Relaxed structures: InGaSeTe

In InGaSeTe, one Te atom in 8 (site 1 of 2) was replaced by Br, Sb or Bi. All runs used one cell of 32 atoms, in which the atoms and the lattice relaxed.

InGaSeTe (P1), relaxed in PBE+D3(BJ):
32
Lattice="7.5642 2.0201 6.7622 -8.6672 6.055 0.2035 -1.1055 -8.0751 6.9654" pbc="T T T"
Se -1.319 0.001 2.248
Se -5.28 2.018 3.172
Se -5.279 6.056 3.172
Ga -0.347 -2.017 3.45
Ga -0.346 2.02 3.45
Ga 2.122 2.02 3.838
Ga -6.546 0 4.041
Ga -6.546 4.038 4.041
Te -2.22 -2.019 5.372
Te -2.219 2.018 5.372
Te -2.218 6.056 5.372
Te 3.289 -2.02 6.268
Te 3.289 2.017 6.268
Te -5.38 -4.04 6.471
Te -5.379 -0.003 6.471
In -1.044 -4.038 6.939
In -1.043 -0.001 6.939
In -1.042 4.037 6.939
In -9.711 -2.021 7.142
In 1.66 -4.038 7.356
In 1.661 -0.001 7.356
In 1.661 4.037 7.356
In -7.008 -2.021 7.559
Se -2.424 -4.036 9.213
Se -2.423 0.001 9.213
Se -2.423 4.039 9.213
Se 2.283 -4.037 9.934
Se 2.284 0.001 9.934
Ga -1.451 -2.017 10.415
Ga -1.45 2.02 10.415
Ga 1.017 -2.017 10.803
Te 5.344 -4.037 12.134

Br substituting for Te (site 1 of 2) in InGaSeTe (P1), 1 in 8, relaxed in PBE+D3(BJ):
32
Lattice="7.5212 2.0001 6.7752 -8.645 6.0117 0.2292 -1.1353 -8.0368 7.0313" pbc="T T T"
Se -1.385 -0.012 2.279
Se -5.29 1.985 3.22
Se -5.23 5.996 3.249
Ga -0.372 -2.006 3.492
Ga -0.376 2.001 3.492
Ga 2.11 1.991 3.846
Ga -6.56 -0.025 4.081
Ga -6.543 4.003 4.089
Te -2.288 -2.012 5.379
Te -2.313 2.06 5.368
Br -1.924 6.018 5.452
Te 3.234 -2 6.301
Te 3.279 1.958 6.274
Te -5.348 -4.029 6.515
Te -5.392 0.002 6.512
In -1.141 -4.021 6.999
In -1.167 0.017 6.991
In -1.027 -7.899 7.125
In -1.034 3.874 7.085
In 1.59 -4.019 7.387
In 1.563 0.004 7.376
In 1.705 4.003 7.391
In -6.935 -2.034 7.686
Se -2.517 -4.024 9.316
Se -2.534 -0.034 9.313
Se -2.503 4 9.291
Se 2.238 -4.046 9.975
Se 2.235 -0.012 9.959
Ga -1.416 -2.022 10.341
Ga -1.518 1.982 10.506
Ga 1.036 -2.025 10.859
Te 5.22 -4.081 12.18

Sb substituting for Te (site 1 of 2) in InGaSeTe (P1), 1 in 8, relaxed in PBE+D3(BJ):
32
Lattice="7.3702 2.0168 6.7602 -8.5003 6.1047 0.2461 -1.103 -8.12 7.0088" pbc="T T T"
Se -1.32 0.003 2.274
Se -5.148 2.046 3.21
Se -5.148 6.104 3.228
Ga -0.377 -2.031 3.458
Ga -0.376 2.034 3.451
Ga 2.094 2.04 3.847
Ga -6.395 0.013 4.086
Ga -6.403 4.064 4.093
Te -2.189 -2.038 5.435
Te -2.192 1.999 5.414
Sb -2.378 6.097 5.368
Te 3.258 -2.03 6.28
Te 3.224 2.049 6.292
Te -5.312 -4.056 6.531
Te -5.263 -0.006 6.534
In -1.165 4.156 6.931
In -1.161 8.026 6.947
In -1.028 -4.063 7.001
In -1.037 0 6.996
In 1.673 -4.066 7.415
In 1.664 -0.004 7.409
In 1.549 4.044 7.393
In -6.905 -2.015 7.645
Se -2.434 -4.085 9.242
Se -2.439 0.02 9.239
Se -2.445 4.057 9.277
Se 2.249 -4.053 10
Se 2.238 -0.005 9.995
Ga -1.579 -2.031 10.529
Ga -1.492 2.027 10.456
Ga 0.924 -2.029 10.837
Te 5.198 -4.054 12.185

Bi substituting for Te (site 1 of 2) in InGaSeTe (P1), 1 in 8, relaxed in PBE+D3(BJ):
32
Lattice="7.4738 2.0586 6.7952 -8.5507 6.0042 0.2395 -1.1545 -8.0579 7.017" pbc="T T T"
Se -1.307 0.025 2.288
Se -5.191 1.984 3.216
Se -5.219 6.004 3.208
Ga -0.382 -2.003 3.488
Ga -0.351 2.041 3.471
Ga 2.113 2.038 3.861
Ga -6.45 -0.034 4.095
Ga -6.461 3.98 4.109
Bi -2.498 6.056 5.313
Te -2.167 2.046 5.436
Te -2.205 -2 5.453
Te 3.259 -2.027 6.305
Te 3.26 2.043 6.304
Te -5.36 -4.075 6.526
Te -5.302 -0.052 6.537
In -1.054 -4.052 7.007
In -1.018 0.027 7.014
In -1.11 4.188 7.003
In -1.084 7.909 6.992
In 1.647 -4.046 7.433
In 1.683 0.008 7.438
In 1.61 4.054 7.431
In -6.989 -2.04 7.616
Se -2.437 -4.026 9.257
Se -2.407 0.048 9.259
Se -2.411 4.041 9.33
Se 2.255 -4.029 10.013
Se 2.283 0.004 10.019
Ga -1.446 2.021 10.505
Ga -1.544 -1.991 10.566
Ga 0.957 -2.005 10.871
Te 5.262 -3.995 12.216
